Relaxed structures from a DFT study of Ru on C's site in SiC (F-43m)

They can include metastable forms and reference structures, such as a clean host or a free molecule. Learned potentials proposed many of the starting structures, and made any amorphous part.

A periodic cell (C71RuSi72, charge +1, atomic moments summing to 0.9 μB), relaxed in r2SCAN:
144
Lattice="-8.7134 -6.535 6.535 -8.7134 -6.535 -6.535 8.7134 -6.535 6.535" pbc="T T T"
C -9.761 -7.585 -5.418
Si -6.352 -6.878 -4.258
C -5.426 -5.467 -3.26
C -7.624 -7.705 -3.217
Si -10.889 -8.712 -2.184
Si -4.335 -6.557 -2.163
Si -8.71 -6.533 -2.182
Si -6.522 -8.767 -2.133
C -9.809 -11.978 -1.086
C -11.98 -9.801 -1.094
C -7.627 -9.827 -1.069
C -3.279 -9.8 -1.1
C -9.798 -7.625 -1.097
C -5.446 -7.63 -1.085
C -3.264 -5.439 -1.093
Si -8.72 -13.062 0.005
Si -10.89 -10.887 0
Si -6.533 -10.904 0.01
Si -2.206 -10.882 -0.014
Si -8.712 -8.716 0.002
Si -4.361 -8.714 0.003
Si -6.534 -6.537 0.002
Si -2.18 -6.528 -0.005
Si -4.349 -4.346 -0.002
Si -2.146 -2.15 0.007
Si 0.123 -12.951 0.116
C -9.808 -14.156 1.088
C -11.98 -11.987 1.085
C -7.628 -11.977 1.093
C -3.27 -11.979 1.089
C -9.804 -9.797 1.093
C -5.445 -9.807 1.089
C -1.216 -9.703 1.06
C -7.619 -7.629 1.087
C -3.304 -7.586 1.08
C 1.08 -7.621 1.084
C -5.455 -5.427 1.081
C -1.085 -5.444 1.079
C -3.252 -3.252 1.081
C 1.093 -3.274 1.09
Ru 1.605 -11.466 1.726
Si -10.887 -13.072 2.182
Si -6.536 -13.063 2.167
Si -2.194 -13.074 2.179
Si -13.03 -10.9 2.179
Si -8.712 -10.882 2.185
Si -4.361 -10.892 2.179
Si -10.882 -8.707 2.189
Si -6.533 -8.718 2.176
Si 2.167 -8.673 2.178
Si -2.252 -8.646 2.185
Si -8.704 -6.542 2.178
Si -4.376 -6.513 2.171
Si -0.008 -6.528 2.177
Si -2.17 -4.354 2.164
Si 2.176 -4.365 2.182
Si -0.003 -2.198 2.181
Si -0.339 -10.707 2.276
C -7.63 -14.139 3.244
C -3.255 -5.441 3.244
C -11.97 -14.173 3.267
C -3.273 -14.163 3.266
C -9.805 -11.973 3.268
C -5.445 -11.985 3.262
C -1.166 -11.981 3.317
C -11.975 -9.797 3.273
C -7.62 -9.792 3.278
C -3.283 -9.792 3.274
C 1.065 -9.779 3.276
C -9.788 -7.617 3.282
C -5.447 -7.624 3.257
C -1.106 -7.611 3.267
C 3.27 -7.621 3.274
C 1.084 -5.449 3.27
C -1.092 -3.275 3.268
C 3.276 -3.288 3.274
Si -6.533 -15.209 4.31
Si -6.534 -10.898 4.349
Si -6.53 -6.541 4.338
Si -4.323 -4.345 4.311
Si -10.885 -15.255 4.356
Si -8.715 -13.063 4.35
Si -4.359 -13.072 4.353
Si -10.881 -10.88 4.363
Si -2.23 -10.879 4.402
Si 2.171 -10.896 4.392
Si -8.695 -8.688 4.383
Si -4.369 -8.71 4.359
Si -0.028 -8.69 4.373
Si 4.367 -8.706 4.361
Si -2.185 -6.524 4.358
Si 2.175 -6.533 4.361
Si -0.004 -4.363 4.36
Si 4.361 -4.372 4.36
C -7.637 -16.284 5.37
C -9.805 -14.154 5.439
C -5.45 -14.159 5.441
C -7.622 -11.982 5.442
C 1.084 -11.985 5.445
C -5.444 -9.82 5.437
C 3.269 -9.795 5.442
C -3.268 -7.626 5.442
C 1.081 -7.618 5.448
C -5.394 -5.456 5.372
C 3.268 -5.453 5.449
C -9.764 -18.488 5.485
C -3.287 -11.992 5.463
C -9.789 -9.789 5.454
C -1.098 -9.801 5.451
C -7.593 -7.589 5.485
C 5.461 -7.617 5.453
Si -6.455 -17.343 6.286
Si -8.722 -15.236 6.527
Si -4.353 -15.244 6.52
Si -6.537 -13.067 6.531
Si -2.178 -13.079 6.534
Si -8.707 -10.892 6.531
Si -4.364 -10.904 6.544
Si -0.007 -10.894 6.538
Si -6.525 -8.745 6.522
Si -2.18 -8.713 6.54
Si 2.172 -8.709 6.534
Si -4.348 -6.542 6.53
Si 4.359 -6.537 6.535
C -5.457 -16.347 7.637
C -3.271 -14.168 7.629
C -5.448 -11.988 7.634
C -1.08 -11.999 7.622
C -3.234 -9.845 7.62
C 1.081 -9.799 7.618
C -5.346 -7.753 7.596
C 3.266 -7.623 7.617
Si -4.348 -13.07 8.723
Si -2.16 -10.916 8.714
Si 2.172 -10.883 8.706
Si -4.292 -8.789 8.723
Si -0.005 -8.709 8.706
Si 4.36 -8.709 8.7
C -3.249 -11.99 9.816
C 1.091 -11.979 9.798
C -1.091 -9.805 9.792
C 3.27 -9.793 9.787
Si -2.145 -13.062 10.921
Si -0.006 -10.886 10.873

A periodic cell (C35RuSi36, charge +3, net moment 1 μB), relaxed in HSE06:
72
Lattice="0 -4.3567 8.7134 8.7134 0 4.3567 -4.3567 8.7134 0" pbc="T T T"
Si 0.052 0.071 0.068
C -1.165 3.334 1.062
Ru 1.679 1.659 1.651
Si -2.236 4.408 2.187
Si 0.058 6.497 2.192
Si -0.334 2.327 2.302
Si 2.344 -0.345 2.371
C 1.145 3.218 3.19
C 1.061 -1.17 3.339
C -1.161 1.072 3.321
C 3.259 1.087 3.252
C -1.084 5.44 3.268
C 3.281 5.463 3.28
C 1.105 7.627 3.273
Si 6.513 2.183 4.344
Si -0.008 -0.001 4.375
Si 4.384 -0.021 4.372
Si 2.193 2.184 4.402
Si -0.026 4.354 4.355
Si 4.356 4.364 4.36
Si -2.174 6.481 4.417
Si 2.211 6.558 4.359
C 3.274 -1.092 5.444
C 1.078 1.113 5.42
C 5.439 1.097 5.443
C -1.086 3.262 5.441
C 3.277 3.271 5.447
C 1.127 5.417 5.399
C 5.421 5.469 5.445
C -3.275 5.424 5.474
C 3.285 7.657 5.473
Si -0.021 -2.176 6.515
Si 6.512 -0.001 6.531
Si 2.188 0.058 6.482
Si -0.002 2.184 6.544
Si 4.362 2.189 6.537
Si -2.184 4.343 6.538
Si 2.186 4.346 6.538
Si 0.047 6.531 6.486
Si 4.33 6.522 6.542
C 1.061 -1.017 7.535
C 5.438 -1.095 7.625
C -1.094 1.09 7.615
C 3.266 1.097 7.617
C 1.093 3.265 7.623
C 5.438 3.276 7.632
C -1.03 5.42 7.573
C 3.255 5.44 7.626
C -3.245 3.295 7.663
Si 2.328 -1.988 8.367
Si 6.539 -2.18 8.711
Si -0.004 0.026 8.703
Si 4.361 0.021 8.683
Si -2.182 2.162 8.71
Si 2.19 2.193 8.713
Si 0.036 4.351 8.724
Si 4.343 4.359 8.722
Si 6.475 2.186 8.757
C 5.467 -3.275 9.81
C 3.24 -1.122 9.824
C 7.61 -1.085 9.796
C 1.108 1.08 9.787
C 5.405 1.081 9.841
C -1.032 3.202 9.787
C 3.272 3.272 9.816
Si 4.419 -2.187 10.89
Si 6.53 -0.002 10.894
Si 2.205 0.074 10.885
Si 4.354 2.208 10.921
Si 2.21 4.361 10.914
C 7.65 -3.241 12.014
C 5.437 -1.082 11.981

A periodic cell (C35RuSi36, charge +2, net moment 2 μB), relaxed in HSE06:
72
Lattice="0 -4.3567 8.7134 8.7134 0 4.3567 -4.3567 8.7134 0" pbc="T T T"
Si 0.071 0.076 0.075
C -1.171 3.331 1.065
Ru 1.623 1.617 1.627
Si -2.236 4.407 2.187
Si 0.058 6.486 2.188
Si 2.341 -0.341 2.34
Si -0.334 2.341 2.332
C 3.257 1.082 3.249
C 1.094 3.26 3.242
C 1.063 -1.169 3.33
C -1.176 1.073 3.322
C -1.088 5.441 3.272
C 3.273 5.451 3.27
C 1.104 7.621 3.269
Si 6.512 2.18 4.343
Si -0.013 -0.001 4.365
Si 4.375 -0.018 4.359
Si 2.175 2.183 4.38
Si -0.01 4.361 4.366
Si 4.351 4.357 4.353
Si -2.177 6.484 4.411
Si 2.212 6.553 4.357
C 3.273 -1.092 5.44
C 1.075 1.105 5.418
C 5.435 1.093 5.438
C -1.093 3.259 5.441
C 3.269 3.265 5.438
C 1.127 5.44 5.412
C 5.418 5.465 5.44
C -3.276 5.42 5.469
C 3.286 7.658 5.466
Si -0.018 -2.18 6.515
Si 2.186 0.049 6.483
Si 6.51 -0.004 6.531
Si -0.007 2.178 6.535
Si 4.356 2.185 6.531
Si -2.18 4.336 6.533
Si 2.182 4.348 6.53
Si 0.054 6.533 6.484
Si 4.328 6.523 6.538
C 1.069 -1.032 7.54
C 5.437 -1.096 7.62
C -1.094 1.078 7.611
C 3.266 1.093 7.613
C 1.091 3.259 7.617
C 5.433 3.274 7.628
C -1.023 5.419 7.55
C 3.254 5.436 7.623
C -3.25 3.289 7.659
Si 2.338 -2.023 8.381
Si 6.533 -2.184 8.705
Si -0.003 0.011 8.703
Si 4.361 0.014 8.693
Si -2.18 2.155 8.702
Si 2.188 2.184 8.71
Si 0.028 4.347 8.714
Si 4.342 4.355 8.719
Si 6.473 2.186 8.761
C 5.462 -3.281 9.804
C 3.26 -1.111 9.798
C 7.609 -1.092 9.791
C 1.108 1.067 9.785
C 5.409 1.088 9.836
C -1.023 3.183 9.782
C 3.269 3.267 9.813
Si 4.401 -2.192 10.877
Si 2.191 0.037 10.882
Si 6.526 -0.006 10.888
Si 4.353 2.2 10.919
Si 2.206 4.358 10.911
C 7.648 -3.247 12.011
C 5.433 -1.09 11.973

A periodic cell (C35RuSi36, charge +1, net moment 1 μB), relaxed in HSE06:
72
Lattice="0 -4.3567 8.7134 8.7134 0 4.3567 -4.3567 8.7134 0" pbc="T T T"
Si 0.116 0.122 0.114
C -1.218 3.367 1.052
Ru 1.606 1.607 1.745
Si -2.251 4.42 2.185
Si 0.07 6.467 2.187
Si 2.362 -0.349 2.27
Si -0.338 2.367 2.266
C 1.082 -1.164 3.313
C -1.171 1.095 3.306
C 3.283 1.058 3.256
C 1.076 3.286 3.258
C -1.091 5.442 3.273
C 3.274 5.457 3.27
C 1.113 7.614 3.269
Si -0.003 0.009 4.34
Si 6.504 2.189 4.336
Si 4.351 4.36 4.346
Si 4.377 -0.022 4.356
Si 2.174 2.175 4.37
Si -0.008 4.365 4.369
Si -2.174 6.492 4.404
Si 2.219 6.559 4.365
C 3.276 -1.094 5.441
C 1.08 1.098 5.418
C 5.436 1.093 5.438
C -1.095 3.261 5.442
C 3.269 3.265 5.431
C 1.124 5.454 5.424
C 5.407 5.475 5.435
C -3.275 5.424 5.465
C 3.295 7.674 5.47
Si -0.016 -2.172 6.513
Si 2.185 0.029 6.493
Si 6.513 0.005 6.534
Si -0.004 2.175 6.527
Si 4.354 2.182 6.528
Si -2.175 4.34 6.536
Si 2.182 4.351 6.526
Si 0.038 6.535 6.501
Si 4.33 6.535 6.536
C 1.076 -1.047 7.546
C 5.436 -1.092 7.624
C -1.091 1.073 7.597
C 3.265 1.091 7.613
C 1.096 3.257 7.611
C 5.424 3.279 7.627
C -1.035 5.424 7.559
C 3.256 5.439 7.62
C -3.248 3.299 7.667
Si 2.256 -2.105 8.473
Si 6.531 -2.183 8.702
Si -0.004 0 8.697
Si 4.347 0.002 8.702
Si -2.174 2.149 8.694
Si 2.188 2.179 8.71
Si 0.02 4.34 8.71
Si 4.34 4.359 8.721
Si 6.479 2.191 8.751
C 5.462 -3.286 9.802
C 3.257 -1.117 9.807
C 7.614 -1.087 9.775
C 1.119 1.052 9.782
C 5.409 1.093 9.83
C -0.988 3.133 9.767
C 3.268 3.268 9.815
Si 4.39 -2.202 10.874
Si 2.192 0.024 10.886
Si 6.527 -0.007 10.876
Si 4.358 2.207 10.925
Si 2.21 4.361 10.917
C 7.655 -3.242 12.015
C 5.428 -1.089 11.96

A periodic cell (C35RuSi36), relaxed in HSE06:
72
Lattice="0 -4.3567 8.7134 8.7134 0 4.3567 -4.3567 8.7134 0" pbc="T T T"
Ru 1.087 1.095 1.087
C -1.142 3.326 1.086
Si -2.211 4.395 2.187
Si 0.027 6.496 2.18
Si 2.338 -0.156 2.336
Si -0.158 2.339 2.334
C 1.082 -1.137 3.325
C -1.136 1.092 3.322
C 3.326 1.096 3.316
C 1.098 3.32 3.313
C -1.091 5.445 3.282
C 3.264 5.438 3.263
C 1.091 7.61 3.265
Si 0 0.008 4.365
Si 4.397 -0.002 4.383
Si 2.185 2.189 4.353
Si 6.531 2.186 4.359
Si -0.005 4.375 4.39
Si 4.356 4.363 4.355
Si -2.176 6.51 4.397
Si 2.16 6.501 4.352
C 3.282 -1.087 5.447
C 1.091 1.111 5.425
C 3.276 3.274 5.446
C 1.098 5.443 5.447
C 5.427 5.468 5.448
C 5.467 1.097 5.464
C -1.095 3.271 5.453
C -3.274 5.43 5.468
C 3.214 7.579 5.453
Si -0.005 -2.177 6.531
Si 2.186 0.035 6.499
Si 6.542 0.01 6.542
Si -0.002 2.182 6.532
Si 4.365 2.19 6.535
Si -2.186 4.352 6.544
Si 2.184 4.355 6.538
Si 0.036 6.543 6.516
Si 4.348 6.541 6.54
C 5.452 -1.084 7.621
C 1.085 -1.037 7.566
C -1.09 1.091 7.62
C 3.276 1.096 7.613
C -3.27 3.213 7.58
C 1.091 3.262 7.619
C 5.439 3.28 7.633
C -1.042 5.439 7.571
C 3.263 5.446 7.63
Si 2.336 -2.022 8.551
Si 6.533 -2.174 8.712
Si 0.001 0.006 8.709
Si 4.386 0.025 8.701
Si -2.184 2.173 8.714
Si 2.178 2.171 8.704
Si 6.51 2.194 8.746
Si -0.001 4.353 8.704
Si 4.347 4.359 8.721
C 5.427 -3.268 9.782
C 7.619 -1.086 9.802
C 3.323 -1.045 9.801
C 1.106 1.066 9.796
C 5.442 1.092 9.806
C -1.039 3.211 9.795
C 3.256 3.259 9.797
Si 4.366 -2.177 10.886
Si 2.185 -0.007 10.885
Si 6.535 0.003 10.894
Si 4.345 2.148 10.867
Si 2.143 4.35 10.859
C 7.566 -3.261 11.93
C 5.445 -1.083 11.982
Si 4.194 4.201 12.914

A periodic cell (C35RuSi36, charge -2), relaxed in HSE06:
72
Lattice="0 -4.3567 8.7134 8.7134 0 4.3567 -4.3567 8.7134 0" pbc="T T T"
C -1.152 3.297 1.109
Si 2.198 -0.036 2.22
Si -0.04 2.209 2.224
Si 2.159 4.328 2.206
Si -2.208 4.367 2.196
Si 0.001 6.497 2.196
C 1.071 -1.116 3.299
C -1.114 1.09 3.306
C 3.295 1.074 3.325
C 1.07 3.295 3.329
C -1.104 5.43 3.29
C 3.251 5.433 3.276
C 1.084 7.599 3.274
Si 4.316 8.679 4.335
Si -0.012 -0.006 4.368
Si 4.369 -0.013 4.371
Si 2.172 2.179 4.361
Si 6.526 2.174 4.37
Si -0.016 4.357 4.396
Si 4.345 4.354 4.36
Si -2.192 6.522 4.37
Si 2.172 6.519 4.366
C 3.263 -1.098 5.414
C 1.079 1.096 5.444
C 3.241 7.601 5.448
C 5.451 1.079 5.473
C -1.107 3.257 5.458
C 3.264 3.267 5.452
C -3.283 5.428 5.469
C 1.09 5.449 5.457
C 5.418 5.452 5.461
Si 4.364 -2.155 6.539
Si 2.2 0.009 6.524
Si -0.015 2.173 6.547
Si 4.356 2.192 6.544
Si 2.168 4.347 6.548
Si 4.336 6.54 6.547
Si -0.03 -2.201 6.555
Si 6.557 -0.003 6.551
Si -2.209 4.323 6.559
C 1.009 -1.06 7.591
C 5.491 -1.098 7.628
C -1.104 1.082 7.634
C 3.265 1.126 7.624
C -3.3 3.207 7.602
C 1.079 3.253 7.635
C 5.438 3.266 7.643
C -1.063 5.361 7.588
C 3.257 5.429 7.64
Si 2.682 -1.675 8.208
Si 6.531 -2.187 8.722
Si -0.026 -0.015 8.735
Si 4.363 -0.006 8.683
Si -2.195 2.173 8.721
Si 2.169 2.173 8.717
Si 6.526 2.174 8.731
Si -0.03 4.324 8.731
Si 4.34 4.34 8.73
Ru 1.411 -2.933 9.478
C 5.416 -3.285 9.798
C 7.609 -1.103 9.813
C 1.092 1.058 9.812
C 5.436 1.082 9.805
C -1.069 3.201 9.828
C 3.248 3.251 9.813
C 3.302 -1.068 9.883
Si 4.343 -2.202 10.916
Si 6.522 -0.009 10.902
Si 4.34 2.145 10.887
Si 2.145 4.338 10.888
C 7.558 -3.286 11.957
C 5.439 -1.097 11.995

A periodic cell (C35RuSi36, charge +4), relaxed in HSE06:
72
Lattice="0 -4.3567 8.7134 8.7134 0 4.3567 -4.3567 8.7134 0" pbc="T T T"
C -1.165 3.321 1.05
Ru 1.659 1.657 1.706
Si -2.245 4.401 2.181
Si 0.053 6.482 2.176
Si 2.359 -0.37 2.34
Si -0.369 2.356 2.341
C 3.206 1.124 3.205
C 1.133 3.207 3.204
C 1.053 -1.155 3.31
C -1.172 1.052 3.309
C -1.09 5.432 3.258
C 3.272 5.45 3.27
C 1.088 7.623 3.255
Si 6.511 2.167 4.332
Si 2.199 6.548 4.345
Si -0.016 -0.009 4.372
Si 4.373 -0.041 4.362
Si 2.181 2.187 4.43
Si -0.042 4.355 4.367
Si 4.352 4.354 4.354
Si -2.184 6.477 4.401
C 3.262 -1.098 5.427
C 1.07 1.096 5.423
C 5.417 1.089 5.42
C -1.098 3.244 5.432
C 3.276 3.266 5.447
C 1.123 5.412 5.389
C 5.419 5.461 5.431
C -3.283 5.418 5.454
C 3.277 7.648 5.458
Si -0.028 -2.19 6.503
Si 2.175 0.035 6.485
Si 6.501 -0.015 6.512
Si -0.009 2.172 6.539
Si 4.352 2.175 6.534
Si -2.193 4.329 6.518
Si 2.181 4.341 6.533
Si 0.039 6.518 6.469
Si 4.323 6.514 6.526
C 1.055 -1.05 7.545
C -1.031 5.401 7.546
C 5.427 -1.113 7.613
C -1.099 1.076 7.605
C 3.253 1.074 7.614
C -3.255 3.277 7.64
C 1.091 3.253 7.61
C 5.432 3.262 7.622
C 3.253 5.434 7.615
Si 2.309 -2.058 8.365
Si 0.04 -4.311 8.742
Si 6.539 -2.191 8.7
Si -0.008 0.014 8.693
Si 4.354 -0.002 8.657
Si -2.189 2.149 8.689
Si 2.183 2.181 8.704
Si 6.458 2.171 8.749
Si 0.037 4.341 8.703
Si 4.335 4.348 8.71
C 5.462 -3.284 9.796
C 3.183 -1.191 9.848
C 7.607 -1.097 9.786
C 5.384 1.044 9.828
C 1.102 1.065 9.778
C -1.03 3.19 9.761
C 3.264 3.259 9.801
Si 4.437 -2.192 10.884
Si 6.53 -0.018 10.884
Si 2.188 0.066 10.889
Si 4.341 2.193 10.904
Si 2.203 4.349 10.896
C 7.64 -3.254 11.997
C 5.438 -1.088 11.977

A periodic cell (C35RuSi36, charge -1, net moment 1 μB), relaxed in HSE06:
72
Lattice="0 -4.3567 8.7134 8.7134 0 4.3567 -4.3567 8.7134 0" pbc="T T T"
C -1.149 3.302 1.105
Si 2.22 -0.063 2.245
Si -0.066 2.224 2.243
Si 2.161 4.338 2.197
Si -2.209 4.373 2.193
Si 0.005 6.499 2.193
C 1.075 -1.123 3.309
C -1.124 1.086 3.31
C 3.301 1.078 3.323
C 1.076 3.298 3.32
C -1.102 5.435 3.289
C 3.255 5.432 3.273
C 1.083 7.602 3.275
Si 4.288 8.652 4.318
Si -0.014 -0.005 4.365
Si 4.375 -0.009 4.377
Si 2.175 2.184 4.355
Si 6.526 2.176 4.368
Si -0.014 4.358 4.388
Si 4.348 4.355 4.363
Si -2.191 6.517 4.379
Si 2.172 6.515 4.361
C 3.265 -1.097 5.439
C 1.075 1.106 5.431
C 1.098 5.439 5.447
C 5.454 1.082 5.472
C -1.103 3.263 5.459
C 3.266 3.265 5.454
C -3.282 5.426 5.469
C 5.419 5.456 5.46
C 3.23 7.593 5.455
Si -0.025 -2.201 6.546
Si 2.179 0.035 6.498
Si 6.547 -0.001 6.549
Si -0.015 2.176 6.544
Si 4.358 2.185 6.542
Si 2.174 4.346 6.547
Si 0.032 6.538 6.512
Si 4.339 6.539 6.548
Si -2.209 4.331 6.554
C 5.459 -1.097 7.629
C 1.034 -1.045 7.575
C -1.099 1.081 7.633
C 3.265 1.1 7.624
C -3.292 3.209 7.601
C 1.081 3.254 7.632
C 5.435 3.268 7.641
C -1.05 5.387 7.577
C 3.256 5.434 7.638
Si 2.614 -1.745 8.276
Si 6.527 -2.187 8.722
Si -0.021 -0.008 8.735
Si 4.388 0.023 8.707
Si -2.193 2.17 8.722
Si 2.168 2.169 8.717
Si 6.525 2.182 8.734
Si -0.019 4.33 8.73
Si 4.339 4.345 8.728
Ru 1.356 -2.994 9.533
C 5.419 -3.282 9.796
C 7.609 -1.1 9.811
C 1.093 1.06 9.81
C 5.446 1.092 9.813
C -1.063 3.205 9.819
C 3.249 3.25 9.809
C 3.316 -1.053 9.856
Si 4.351 -2.201 10.91
Si 6.527 -0.008 10.904
Si 4.341 2.149 10.888
Si 2.145 4.34 10.883
C 7.561 -3.281 11.953
C 5.436 -1.095 11.992

A periodic cell (C35RuSi36, charge +3, net moment 1 μB), relaxed in DD-RSH-CAM:
72
Lattice="0 -4.3567 8.7134 8.7134 0 4.3567 -4.3567 8.7134 0" pbc="T T T"
Si 0.045 0.064 0.061
C -1.164 3.334 1.062
Ru 1.665 1.657 1.641
Si -2.236 4.408 2.187
Si 0.057 6.497 2.192
Si -0.337 2.333 2.31
Si 2.349 -0.338 2.373
C 1.146 3.219 3.191
C 1.061 -1.166 3.336
C -1.161 1.071 3.323
C 3.264 1.086 3.256
C -1.085 5.44 3.268
C 3.28 5.462 3.279
C 1.105 7.626 3.273
Si 6.513 2.183 4.344
Si -0.008 -0.001 4.376
Si 4.386 -0.019 4.373
Si 2.195 2.182 4.399
Si -0.027 4.355 4.356
Si 4.356 4.363 4.359
Si -2.175 6.483 4.416
Si 2.21 6.556 4.357
C 3.274 -1.092 5.444
C 1.078 1.113 5.42
C 5.441 1.097 5.445
C -1.087 3.262 5.442
C 3.277 3.27 5.446
C 1.128 5.416 5.399
C 5.421 5.469 5.444
C -3.275 5.425 5.473
C 3.282 7.654 5.473
Si -0.02 -2.176 6.516
Si 6.513 -0.001 6.532
Si 2.188 0.058 6.483
Si -0.001 2.184 6.543
Si 4.362 2.188 6.537
Si -2.184 4.344 6.538
Si 2.187 4.345 6.538
Si 0.048 6.531 6.486
Si 4.331 6.523 6.542
C 1.061 -1.019 7.537
C 5.439 -1.095 7.626
C -1.094 1.091 7.616
C 3.267 1.097 7.617
C 1.093 3.265 7.623
C 5.438 3.276 7.632
C -1.03 5.418 7.572
C 3.255 5.44 7.626
C -3.245 3.293 7.661
Si 2.336 -1.984 8.368
Si 6.54 -2.18 8.712
Si -0.003 0.026 8.704
Si 4.362 0.021 8.684
Si -2.182 2.162 8.71
Si 2.191 2.192 8.713
Si 0.037 4.35 8.724
Si 4.343 4.359 8.722
Si 6.475 2.187 8.758
C 5.467 -3.275 9.81
C 3.243 -1.12 9.825
C 7.61 -1.085 9.797
C 1.107 1.08 9.787
C 5.406 1.081 9.842
C -1.033 3.204 9.786
C 3.271 3.272 9.815
Si 4.416 -2.188 10.89
Si 6.53 -0.003 10.895
Si 2.205 0.071 10.885
Si 4.353 2.206 10.919
Si 2.208 4.361 10.912
C 7.647 -3.241 12.012
C 5.437 -1.083 11.982

A periodic cell (C35RuSi36, charge +2, net moment 2 μB), relaxed in DD-RSH-CAM:
72
Lattice="0 -4.3567 8.7134 8.7134 0 4.3567 -4.3567 8.7134 0" pbc="T T T"
Si 0.061 0.065 0.064
C -1.168 3.33 1.065
Ru 1.602 1.596 1.606
Si -2.236 4.407 2.187
Si 0.058 6.486 2.187
Si -0.332 2.35 2.341
Si 2.351 -0.34 2.35
C 1.093 3.264 3.245
C 1.063 -1.167 3.329
C -1.173 1.073 3.321
C 3.261 1.081 3.252
C -1.088 5.442 3.272
C 3.272 5.449 3.269
C 1.103 7.621 3.269
Si 6.512 2.18 4.343
Si -0.012 -0.001 4.367
Si 4.378 -0.017 4.362
Si 2.174 2.182 4.376
Si -0.009 4.363 4.368
Si 4.351 4.357 4.352
Si -2.176 6.484 4.412
Si 2.21 6.551 4.355
C 3.273 -1.092 5.441
C 1.075 1.106 5.418
C 5.437 1.094 5.441
C -1.093 3.26 5.441
C 3.268 3.264 5.437
C 1.127 5.442 5.414
C 5.418 5.466 5.44
C -3.276 5.421 5.469
C 3.284 7.655 5.465
Si -0.018 -2.18 6.516
Si 2.186 0.05 6.483
Si 6.512 -0.004 6.532
Si -0.007 2.179 6.535
Si 4.356 2.186 6.531
Si -2.18 4.336 6.534
Si 2.183 4.348 6.53
Si 0.054 6.534 6.486
Si 4.329 6.524 6.537
C 1.068 -1.033 7.543
C 5.438 -1.095 7.621
C -1.095 1.079 7.611
C 3.267 1.093 7.613
C 1.091 3.259 7.617
C 5.434 3.274 7.628
C -1.024 5.419 7.553
C 3.255 5.436 7.623
C -3.251 3.286 7.656
Si 2.347 -2.013 8.382
Si 6.533 -2.183 8.705
Si -0.003 0.013 8.703
Si 4.363 0.016 8.695
Si -2.181 2.156 8.703
Si 2.188 2.184 8.709
Si 0.029 4.347 8.714
Si 4.342 4.356 8.719
Si 6.475 2.187 8.762
C 5.461 -3.281 9.803
C 3.264 -1.108 9.797
C 7.61 -1.092 9.792
C 1.108 1.067 9.785
C 5.412 1.089 9.837
C -1.024 3.185 9.781
C 3.268 3.267 9.812
Si 4.397 -2.192 10.877
Si 2.19 0.032 10.881
Si 6.526 -0.006 10.889
Si 4.351 2.197 10.917
Si 2.203 4.357 10.908
C 7.645 -3.248 12.008
C 5.432 -1.091 11.973

A periodic cell (C35RuSi36, charge +1, net moment 1 μB), relaxed in DD-RSH-CAM:
72
Lattice="0 -4.3567 8.7134 8.7134 0 4.3567 -4.3567 8.7134 0" pbc="T T T"
Si 0.111 0.117 0.109
C -1.217 3.367 1.052
Ru 1.591 1.589 1.738
Si -2.25 4.42 2.184
Si 0.07 6.468 2.186
Si 2.365 -0.348 2.272
Si -0.335 2.369 2.267
C 1.081 -1.162 3.313
C -1.168 1.095 3.305
C 3.285 1.058 3.257
C 1.077 3.288 3.259
C -1.091 5.442 3.273
C 3.273 5.456 3.27
C 1.113 7.614 3.269
Si -0.002 0.009 4.342
Si 6.504 2.189 4.337
Si 4.351 4.36 4.345
Si 4.377 -0.022 4.358
Si 2.174 2.175 4.367
Si -0.007 4.367 4.369
Si -2.174 6.493 4.404
Si 2.218 6.558 4.364
C 3.275 -1.094 5.442
C 1.081 1.098 5.418
C 5.437 1.093 5.439
C -1.094 3.262 5.442
C 3.269 3.265 5.431
C 1.124 5.455 5.426
C 5.408 5.475 5.435
C -3.274 5.424 5.465
C 3.294 7.673 5.469
Si -0.016 -2.173 6.514
Si 2.185 0.029 6.494
Si 6.513 0.005 6.534
Si -0.004 2.176 6.527
Si 4.354 2.182 6.528
Si -2.175 4.34 6.536
Si 2.183 4.351 6.526
Si 0.037 6.535 6.504
Si 4.331 6.535 6.536
C 1.076 -1.049 7.549
C 5.436 -1.091 7.624
C -1.091 1.073 7.597
C 3.266 1.091 7.613
C 1.096 3.257 7.611
C 5.425 3.279 7.627
C -1.037 5.424 7.562
C 3.256 5.439 7.62
C -3.248 3.297 7.665
Si 2.256 -2.104 8.479
Si 6.531 -2.183 8.702
Si -0.004 0.001 8.697
Si 4.349 0.004 8.703
Si -2.174 2.149 8.693
Si 2.188 2.179 8.71
Si 0.021 4.341 8.71
Si 4.341 4.359 8.721
Si 6.481 2.192 8.751
C 5.462 -3.285 9.802
C 3.26 -1.115 9.806
C 7.615 -1.087 9.776
C 1.12 1.052 9.783
C 5.411 1.094 9.83
C -0.988 3.134 9.767
C 3.269 3.268 9.814
Si 4.389 -2.201 10.873
Si 2.192 0.021 10.886
Si 6.527 -0.006 10.876
Si 4.358 2.205 10.924
Si 2.209 4.36 10.916
C 7.653 -3.242 12.013
C 5.428 -1.089 11.96
